Crystal record: Y2LuAlO6 (R-3)

This crystal was modelled from La2LuAlO6 (R-3; itself made from LaAlO3 by substitution) by replacing La by Y.

The geometry is from r2SCAN (our DFT code, 500 eV cutoff) under symmetry constraints. Single-point runs followed with the hybrid HSE06 (VASP).

Computing times, on virtual CPUs of a shared AMD EPYC server
Method | k-points | One run
r2SCAN (our DFT code) | 5×5×5 | 26 s on 1 CPU
r2SCAN+D3(BJ) (our DFT code) | 5×5×5 | 45 s on 1 CPU
DD-r2SCANH (VASP) | 3×3×3 | not given
HSE06 (VASP) | 3×3×3 | not given
HSE06+BSE (VASP) | 5×5×5 | not given
One run is the wall time to compute the 10-atom cell from scratch, at fixed geometry with those k-points, plus any analysis of its bands, orbitals and charges, which differs between methods. One run of DD-r2SCANH (VASP) leaves out the run for its permittivity. The time of a method with +BSE in its name includes its semilocal bands and screening, but not the run whose gap it borrows.

For the thermal conductivity, force constants were fitted to randomly displaced supercells, with k-meshes of their own, for the phonons' Boltzmann equation with three-phonon, four-phonon and isotope scattering. The crystal is perfect, ordered and at its 0 K volume, and conduction and scattering by electrons are left out. With r2SCAN or PBEsol, half of about 90 measured crystals came within a fifth and nine in ten within a factor of 2, not counting the softest and most anharmonic, for which no value is given. Heat that tunnels between modes is added, by Wigner's formula. A random alloy can conduct several times less than an ordered one, and tens of times less if its masses differ widely. A learned potential lacks long-range dipole forces, and is typically 10 to 25% from DFT.

The crystal is trigonal (R-3). Its primitive cell in extended XYZ format, in Å:
10
Lattice="2.8017 1.6176 4.4439 -2.8017 1.6176 4.4439 0 -3.2351 4.4439" pbc="T T T"
O 1.542 -0.202 7.797
O -0.946 -1.234 7.797
O -0.596 1.436 7.797
O -1.542 0.202 5.535
O 0.596 -1.436 5.535
O 0.946 1.234 5.535
Al 0 0 6.666
Y 0 0 3.638
Y 0 0 9.694
Lu 0 0 0

Property | r2SCAN | HSE06
Band gap (eV) | 4.75 | 5.86
Formation energy (eV/atom) | −3.637 | n/a
Volume per atom (Å³) | 12.08 | n/a
Mean lattice thermal conductivity at 300 K (W/(m K)) | 5.55 | n/a

In r2SCAN the valence edge is mainly O p. mTASK in the program VASP has no result, as it failed a test of convergence. Excitons were added by the Bethe-Salpeter equation (HSE06+BSE, in VASP), on PBEsol bands moved rigidly to the gap of HSE06. The equation's k-mesh and limited bands can put its refractive index 5% off, or 10% near the absorption edge. HSE06's gap is often 1 to 3 eV too narrow in a wide-gap crystal, and about 1 eV in a thin film, which puts the excitons too low by as much, and an index up to 15% too high. In HSE06+BSE, the mean refractive index at 589 nm is 2.08.

At 0 K, r2SCAN finds no imaginary vibration at the zone centre.